Relaxed structures: KBaVF6

One point defect at a time was put into KBaVF6: K interstitial; Cu interstitial. The perfect cell has 27 atoms. Its lattice was held, and the atoms relaxed.

A neutral K interstitial in KBaVF6 (P3m1), 27-atom cell, spin-polarized, relaxed in r2SCAN:
28
Lattice="-2.8582 -4.9506 4.5379 5.7165 0 4.5379 -2.8582 4.9506 4.5379" pbc="T T T"
F 1.346 0.528 2.673
F -1.23 -1.721 3.374
F 1.212 -2.001 4.184
F -1.413 2.892 4.154
F 3.195 0.151 4.304
K -0.277 0.362 4.669
F -1.293 -3.593 4.973
K -2.864 3.89 5.98
Ba -2.861 -1.678 6.33
Ba 2.456 -1.308 6.338
F 1.219 -3.816 6.378
Ba 0.249 3.511 6.386
F -1.575 1.644 6.628
F -0.25 -1.514 6.706
F -4.03 0.938 6.707
F 1.346 0.998 6.712
F 4.31 0.974 6.679
V 2.866 1.832 7.742
V -0.081 -3.203 7.798
V -2.908 1.645 8.111
F -2.27 -0.112 8.482
F 1.489 -2.269 8.619
F 2.821 0.179 8.826
F 1.393 2.697 8.798
F -1.485 -2.506 8.899
K 0.191 0.198 8.961
F 0.034 -1.529 11.043
K -0.151 0.343 12.691

A neutral K interstitial in KBaVF6 (P3m1), 27-atom cell, spin-polarized, relaxed in PBEsol:
28
Lattice="-2.8375 -4.9147 4.5331 5.675 0 4.5331 -2.8375 4.9147 4.5331" pbc="T T T"
F 1.33 0.513 2.664
F -1.249 -1.733 3.284
F -1.398 2.845 4.138
F 1.194 -1.97 4.2
F 3.175 0.149 4.288
K -0.285 0.337 4.647
F -1.26 -3.517 4.983
K -2.837 3.857 5.944
Ba 2.4 -1.279 6.326
F 1.226 -3.773 6.381
Ba -2.847 -1.671 6.351
Ba 0.258 3.499 6.383
F -1.535 1.659 6.611
F -0.265 -1.486 6.719
F -3.962 0.811 6.697
F 1.327 0.998 6.722
F 4.257 0.981 6.665
V 2.839 1.82 7.736
V -0.085 -3.179 7.779
V -2.877 1.627 8.079
F -2.244 -0.134 8.493
F 1.462 -2.226 8.616
F 2.811 0.189 8.801
F 1.387 2.663 8.791
F -1.467 -2.519 8.918
K 0.187 0.204 8.968
F 0.022 -1.516 11.066
K -0.135 0.403 12.689

A neutral Cu interstitial in KBaVF6 (P3m1), 27-atom cell, spin-polarized, relaxed in r2SCAN:
{"group": "R3", "cell": {"a": 9.901, "c": 13.614}, "sites": [["Ba", "9b", 0.0005, 0.6605, 0.4833], ["Cu", "3a", 0, 0, 0.4091], ["F", "9b", 0.0012, 0.8331, 0.9856], ["F", "9b", 0.0019, 0.1722, 0.1577], ["F", "9b", 0.004, 0.1703, 0.5034], ["F", "9b", 0.1581, 0.669, 0.3243], ["F", "9b", 0.1621, 0.0009, 0.8322], ["F", "9b", 0.1646, 0.6712, 0.9815], ["K", "9b", 0.0002, 0.3371, 0.3312], ["V", "3a", 0, 0, 0.2291], ["V", "3a", 0, 0, 0.5922], ["V", "3a", 0, 0, 0.9125]]}

A neutral Cu interstitial in KBaVF6 (P3m1), 27-atom cell, spin-polarized, relaxed in PBEsol:
{"group": "R3", "cell": {"a": 9.829, "c": 13.599}, "sites": [["Ba", "9b", 0.0032, 0.6601, 0.4837], ["Cu", "3a", 0, 0, 0.4088], ["F", "9b", 0.0001, 0.8304, 0.9864], ["F", "9b", 0.0002, 0.1633, 0.832], ["F", "9b", 0.0023, 0.1716, 0.1581], ["F", "9b", 0.0045, 0.1707, 0.5039], ["F", "9b", 0.1602, 0.67, 0.3241], ["F", "9b", 0.1637, 0.6705, 0.9805], ["K", "9b", 0.0049, 0.3351, 0.6643], ["V", "3a", 0, 0, 0.2292], ["V", "3a", 0, 0, 0.5912], ["V", "3a", 0, 0, 0.9129]]}
